Orthorhombic EuFe2Co2Ge2 from first principles

The starting structure is that of ErFe4Ge2 (Pnnm), with Er replaced by Eu, and the Fe on one of its sites replaced by Co.

Method
VASP relaxed the atoms and the lattice in PBE+U, with PBE PAW potentials (Fe_pv, Co, Ge_d, Eu), a 520 eV cutoff, Gaussian smearing of 0.1 eV, U = 6 eV on Eu f and 4×4×7 k-points along the computed cell's own vectors. The spins are collinear and spin–orbit coupling is left out, so no moment has an orbital part. An atom's moment is the part within a sphere round it, so the atoms' moments needn't add up to the cell's. In a test, such moments on V to Ni lay typically 0.2 to 0.4 μB from measured ordered moments.

Computing times, on virtual CPUs of a shared server
Method | k-points | Work | Runs | Total CPU time
PBE+U (VASP) | 4×4×7 | 1 cell of 14 atoms, relaxed | 5 | 24 h
A total includes any relaxation, mostly from another method's geometry, and further runs for band edges, spin states, other properties or references, whose cells and meshes can differ.

The PBE+U formation energy is against the pure elements, each relaxed by the same method, and has no fitted corrections. In a test on known compounds, such values lay typically 0.05 eV per atom from measured enthalpies, and over 0.18 in one case of ten. It doesn't show whether the crystal is stable against other compounds.

Structure
The crystal is orthorhombic (Pnnm). Its 14-atom cell in POSCAR format:
EuFe2Co2Ge2
1.0
7.828 0 0
0 6.8096 0
0 0 3.987
Fe Co Ge Eu
4 4 4 2
Direct
0.3943 0.1354 0
0.1057 0.6354 0.5
0.6057 0.8646 0
0.8943 0.3646 0.5
0.8458 0.5655 0
0.6542 0.0655 0.5
0.1542 0.4345 0
0.3458 0.9345 0.5
0.1956 0.2437 0.5
0.8044 0.7563 0.5
0.6956 0.2563 0
0.3044 0.7437 0
0.5 0.5 0.5
0 0 0

Spin moments in μB, in the same order of atoms:
PBE+U: −2.41 −2.41 −2.41 −2.41 −0.99 −0.99 −0.99 −0.99 0.09 0.09 0.09 0.09 6.71 6.71

Results
Net spin moment of the 14-atom cell: PBE+U gives 1.34 μB
Formation energy: PBE+U gives −0.188 eV/atom
Volume: PBE+U gives 15.18 Å³ per atom

In PBE+U the state given has antiparallel spins that don't cancel, and no gap or one of under 0.1 eV. Its spins started with sizes of 3 μB on Fe, 2.5 μB on Co and 7 μB on Eu. The crystal was relaxed from a start with the spin of Eu opposed to those of the 3d metals. No other order was tried, so the true one is left open. The relaxation kept the symmetry of the atoms and their starting spins. Any distortions of under 0.02 Å were then averaged out.